Relaxed structures: TaC

Superlattices of TaC and SnC were built with (0001) interfaces. Each has n planes of Ta and then n of Sn, and n was varied. Each stands free: its atoms and lattice relaxed, so the two kinds of layer share one in-plane lattice. The two pure crystals are given unstrained, in the same structure.

TaSnC2 (P3m1), 4 + 4 superlattice, relaxed in PBEsol (VASP):
{"group": "P3m1", "cell": {"a": 3.485, "c": 22.517}, "sites": [["C", "1a", 0, 0, 0.005], ["C", "1a", 0, 0, 0.2419], ["C", "1a", 0, 0, 0.495], ["C", "1a", 0, 0, 0.7556], ["C", "1b", "1/3", "2/3", 0.3637], ["C", "1b", "1/3", "2/3", 0.8876], ["C", "1c", "2/3", "1/3", 0.1236], ["C", "1c", "2/3", "1/3", 0.6253], ["Sn", "1a", 0, 0, 0.592], ["Sn", "1a", 0, 0, 0.8526], ["Sn", "1b", "1/3", "2/3", 0.461], ["Sn", "1c", "2/3", "1/3", 0.7222], ["Ta", "1a", 0, 0, 0.0987], ["Ta", "1a", 0, 0, 0.3332], ["Ta", "1b", "1/3", "2/3", 0.9809], ["Ta", "1c", "2/3", "1/3", 0.2139]]}
